SnGeSi4 (Imm2)

The starting structure is that of Si (Fd-3m), with 1/6 of the Si replaced by Ge and 1/6 of the Si replaced by Sn in one ordered arrangement.

PBEsol: plane-wave DFT (VASP), gave the structure
HSE06@PBE: hybrid DFT (GPAW), at the PBEsol geometry
PET-OMAD-S: machine-learned potential, relaxed for itself
GLLB-SC: DFT with a model potential (GPAW), at the PBEsol geometry

Computing times, on virtual CPUs of a shared server
Method | k-points | One run
PBEsol (VASP) | 6×6×6 | not given
GLLB-SC (GPAW) | 6×6×6 | 4.8 min on 2 CPUs
HSE06@PBE (GPAW) | 4×4×4 | 6.8 min on 2 CPUs
PET-OMAD-S | n/a | under 1 s on 1 CPU
One run is the wall time to compute the 6-atom cell from scratch, at fixed geometry with those k-points, plus any analysis of its bands, orbitals and charges, which differs between methods.

The hardness isn't simulated, but is estimated as 0.151 times the shear modulus, by Teter's empirical rule. In tests on known covalent crystals, that was typically within 20% of the measured hardness, and at times 50% off. It leaves out the hardening of real samples by alloying, dopants and other defects. In GLLB-SC, the conduction edge lies off the points of symmetry and was only roughly located, which at times puts the electron mass 10% or more off.

The crystal is orthorhombic (Imm2). Its primitive cell in fractional coordinates:
a, b, c = 3.992, 3.998, 8.948 Å; α, β, γ = 102.91°, 77.11°, 90°
Si 0.7414 0.7586 0.5172
Si 0.0811 0.4189 0.8378
Si 0.4277 0.0723 0.1446
Si 0.504 0.496 0.992
Ge 0.1616 0.8384 0.6769
Sn 0.8342 0.1658 0.3315

Property | Method and value
Band gap (eV) | PBEsol gives 0.20, HSE06@PBE gives 0.84, GLLB-SC gives 0.60
Formation energy (eV/atom) | PBEsol gives 0.090, PET-OMAD-S gives 0.082
Volume per atom (Å³) | PBEsol gives 22.59, PET-OMAD-S gives 22.54
Bulk modulus (GPa) | PBEsol gives 77, PET-OMAD-S gives 73
Vickers hardness estimate (GPa) | PBEsol gives 7.5, PET-OMAD-S gives 5.8
Harmonic-mean electron mass (m_e) | GLLB-SC gives 0.294

The PBEsol gap is so narrow that the bands may be crossed or inverted.

At 0 K, PBEsol finds no imaginary vibration at the zone centre. In PBEsol it is unstable against its elements.